Relaxed structures: NiZnAl4

Films of NiZnAl4 with (110) faces were cut to different thicknesses. Each has the bulk's composition, and bare surfaces. The in-plane lattice was held at the bulk's, and all atoms relaxed.

NiZnAl4 (I41/amd), relaxed in PBEsol:
{"group": "I4_1/amd", "origin": 2, "cell": {"a": 5.792, "c": 11.398}, "sites": [["Al", "16f", 0.2327, 0, 0.5], ["Ni", "4b", 0, 0.25, 0.375], ["Zn", "4a", 0, 0.25, 0.875]]}

The (110) surface of NiZnAl4 (I41/amd), 4.1 Å film, relaxed in r2SCAN:
12
Lattice="7.0277 0.0004 0 -2.2408 6.6609 0 0 0 15.1898" pbc="T T F"
Zn -1.12 3.33 6.333
Al 5.773 0.763 6.618
Al -0.986 5.898 6.618
Al 3.486 2.403 6.672
Al 1.301 4.258 6.672
Ni 3.514 0 6.771
Ni 0 0 8.419
Al -0.028 2.403 8.518
Al 4.815 4.259 8.518
Al 2.259 0.763 8.572
Al 2.528 5.899 8.572
Zn 2.393 3.331 8.856

The (110) surface of NiZnAl4 (I41/amd), 4.1 Å film, relaxed in PBEsol:
12
Lattice="7.0181 0 0 -2.2381 6.6517 0 0 0 15.1898" pbc="T T F"
Zn -1.119 3.326 6.296
Al 5.765 0.741 6.583
Al -0.985 5.91 6.583
Al 3.474 2.395 6.684
Al 1.306 4.256 6.684
Ni 3.509 0 6.782
Ni 0 0 8.408
Al -0.035 2.395 8.505
Al 4.815 4.256 8.505
Al 2.256 0.741 8.607
Al 2.524 5.911 8.607
Zn 2.39 3.326 8.894

The (110) surface of NiZnAl4 (I41/amd), 6.1 Å film, relaxed in r2SCAN:
18
Lattice="7.0277 0.0004 0 -2.2408 6.6609 0 0 0 17.2376" pbc="T T F"
Zn -1.12 3.33 6.353
Al 3.461 2.364 6.505
Al 1.326 4.297 6.505
Ni 3.514 0 6.743
Al 5.8 0.698 6.662
Al -1.013 5.963 6.662
Ni 0 0 8.619
Al -0.006 2.462 8.587
Zn 2.393 3.331 8.619
Al 4.793 4.199 8.587
Al 2.335 0.779 8.651
Al 2.452 5.882 8.651
Ni -1.12 3.33 10.494
Al 5.975 0.942 10.575
Al -1.188 5.72 10.575
Al 3.65 2.628 10.732
Al 1.137 4.034 10.732
Zn 3.514 0 10.884

The (110) surface of NiZnAl4 (I41/amd), 6.1 Å film, relaxed in PBEsol:
18
Lattice="7.0181 0 0 -2.2381 6.6517 0 0 0 17.2376" pbc="T T F"
Zn -1.119 3.326 6.317
Al 3.452 2.357 6.502
Al 1.328 4.295 6.502
Al 5.791 0.683 6.65
Al -1.011 5.969 6.65
Ni 3.509 0 6.758
Ni 0 0 8.619
Al -0.013 2.459 8.562
Zn 2.39 3.326 8.619
Al 4.793 4.193 8.562
Al 2.335 0.772 8.675
Al 2.445 5.88 8.675
Ni -1.119 3.326 10.479
Al 5.98 0.945 10.588
Al -1.2 5.707 10.588
Al 3.648 2.628 10.736
Al 1.133 4.024 10.736
Zn 3.509 0 10.92

The (110) surface of NiZnAl4 (I41/amd), 8.2 Å film, relaxed in r2SCAN:
24
Lattice="7.0277 0.0004 0 -2.2408 6.6609 0 0 0 19.2854" pbc="T T F"
Zn -1.12 3.33 6.412
Al 3.454 2.394 6.469
Al 1.333 4.267 6.469
Ni 3.514 0 6.69
Al 5.775 0.801 6.728
Al -0.988 5.86 6.728
Ni 0 0 8.609
Al 2.304 0.807 8.555
Zn 2.393 3.331 8.616
Al 2.483 5.854 8.555
Al -0.004 2.456 8.664
Al 4.791 4.206 8.664
Al 5.911 0.875 10.622
Al -1.124 5.786 10.622
Zn 3.514 0 10.67
Al 3.603 2.523 10.731
Ni -1.12 3.33 10.677
Al 1.184 4.138 10.731
Al 0.133 2.53 12.558
Ni 2.393 3.331 12.596
Al 4.654 4.132 12.558
Al 2.454 0.937 12.817
Al 2.333 5.724 12.817
Zn 0 0 12.873

The (110) surface of NiZnAl4 (I41/amd), 8.2 Å film, relaxed in PBEsol:
24
Lattice="7.0181 0 0 -2.2381 6.6517 0 0 0 19.2854" pbc="T T F"
Zn -1.119 3.326 6.389
Al 3.449 2.379 6.464
Al 1.331 4.273 6.464
Ni 3.509 0 6.694
Al 5.785 0.767 6.686
Al -1.005 5.885 6.686
Ni 0 0 8.62
Al 2.301 0.795 8.568
Al -0.016 2.45 8.649
Zn 2.39 3.326 8.604
Al 4.796 4.202 8.649
Al 2.479 5.857 8.568
Al 5.915 0.876 10.636
Al -1.135 5.775 10.636
Zn 3.509 0 10.681
Al 3.598 2.531 10.718
Ni -1.119 3.326 10.665
Al 1.182 4.121 10.718
Al 0.114 2.559 12.6
Ni 2.39 3.326 12.592
Al 4.666 4.093 12.6
Al 2.45 0.947 12.821
Al 2.33 5.705 12.821
Zn 0 0 12.896

The (110) surface of NiZnAl4 (I41/amd), 10.2 Å film, relaxed in r2SCAN:
30
Lattice="7.0277 0.0004 0 -2.2408 6.6609 0 0 0 21.3331" pbc="T T F"
Zn -1.12 3.33 6.408
Al 3.466 2.391 6.522
Al 1.32 4.27 6.522
Ni 3.514 0 6.684
Al 5.771 0.789 6.718
Al -0.984 5.872 6.718
Ni 0 0 8.591
Al 2.317 0.802 8.567
Al 2.47 5.859 8.567
Al 0.003 2.472 8.652
Zn 2.393 3.331 8.656
Al 4.784 4.189 8.652
Al 5.907 0.913 10.557
Al -1.12 5.748 10.557
Zn 3.514 0 10.667
Ni -1.12 3.33 10.667
Al 3.616 2.559 10.777
Al 1.171 4.102 10.777
Zn 0 0 12.677
Al 0.051 2.54 12.681
Ni 2.393 3.331 12.742
Al 4.736 4.122 12.681
Al 2.372 0.879 12.766
Al 2.415 5.782 12.766
Ni 3.514 0 14.65
Al 3.542 2.391 14.615
Al 1.245 4.27 14.615
Al 5.795 0.718 14.811
Al -1.008 5.943 14.811
Zn -1.12 3.33 14.925

The (110) surface of NiZnAl4 (I41/amd), 10.2 Å film, relaxed in PBEsol:
30
Lattice="7.0181 0 0 -2.2381 6.6517 0 0 0 21.3331" pbc="T T F"
Zn -1.119 3.326 6.387
Al 3.462 2.385 6.522
Al 1.319 4.267 6.522
Ni 3.509 0 6.686
Al 5.774 0.771 6.698
Al -0.994 5.881 6.698
Ni 0 0 8.596
Al 2.312 0.799 8.574
Al -0.003 2.47 8.643
Al 4.783 4.182 8.643
Al 2.468 5.853 8.574
Zn 2.39 3.326 8.653
Al 5.903 0.91 10.562
Al -1.123 5.741 10.562
Zn 3.509 0 10.667
Ni -1.119 3.326 10.667
Al 3.608 2.56 10.772
Al 1.172 4.092 10.772
Zn 0 0 12.68
Al 0.049 2.541 12.69
Ni 2.39 3.326 12.737
Al 4.731 4.111 12.69
Al 2.37 0.879 12.759
Al 2.41 5.772 12.759
Ni 3.509 0 14.648
Al 3.517 2.393 14.635
Al 1.263 4.259 14.635
Al 5.784 0.715 14.811
Al -1.004 5.936 14.811
Zn -1.119 3.326 14.946
